Crystal record: Sc2CoGa (Fm-3m)

The starting structure is a calculated one from the Alexandria database (agm002238424).

Structure relaxed by PBEsol in our DFT code. Also run on that structure: the hybrid HSE06 (our DFT code) and r2SCAN (VASP). Relaxed separately: the machine-learned potential MACE-MPA-0.

Computing times, on virtual CPUs of a shared AMD EPYC server
Method | k-points | One run
PBEsol (our DFT code) | 9×9×9 | 21 s on 1 CPU
r2SCAN (VASP) | 9×9×9 | not given
HSE06 (our DFT code) | 9×9×9 | 33 s on 8 CPUs
MACE-MPA-0 | n/a | under 1 s on 1 CPU
One run is the wall time to compute the 4-atom cell from scratch, at fixed geometry with those k-points, plus any analysis of its bands, orbitals and charges, which differs between methods.

HSE06 tends to make a metal's bands too wide and its moments too large, so a GGA is often nearer to measurement. The density of states is a broadened average over interpolated bands, and can be 20% or more from the value at the Fermi level itself. Bulk Sc2CoGa was computed with parallel spins. At its relaxed geometry under PBEsol, the lower of two antiparallel starts ends about 25 meV per magnetic atom lower, so the moment, gap and stability given are not the ground state's.

The crystal is cubic, Fm-3m (No. 225), with a = 6.398 Å. Its sites are Sc 8c (1/4, 1/4, 1/4); Co 4a (0, 0, 0); Ga 4b (0, 0, 1/2).

Formation energy (eV/atom): PBEsol gives −0.473, MACE-MPA-0 gives −0.462
Spin moment per atom (μB): PBEsol gives 0.05, HSE06 gives 0.31, r2SCAN gives 0.27
Volume per atom (Å³): PBEsol gives 16.37, MACE-MPA-0 gives 16.92
Bulk modulus (GPa): PBEsol gives 105, MACE-MPA-0 gives 94
Density of states at E_F (states/eV per atom): PBEsol gives 0.63, HSE06 gives 0.36, r2SCAN gives 0.46
Shear modulus (GPa): PBEsol gives 44, MACE-MPA-0 gives 48
Debye temperature from elasticity (K): PBEsol gives 371, MACE-MPA-0 gives 388
Highest phonon at Γ (cm⁻¹): PBEsol gives 254, MACE-MPA-0 gives 210

It has no band gap in PBEsol, and the states at the Fermi level are mainly Co d and Sc d. It has none in HSE06 either.

At 0 K, PBEsol finds no imaginary vibration at the zone centre, though MACE-MPA-0 finds a vibration that is very soft or unstable.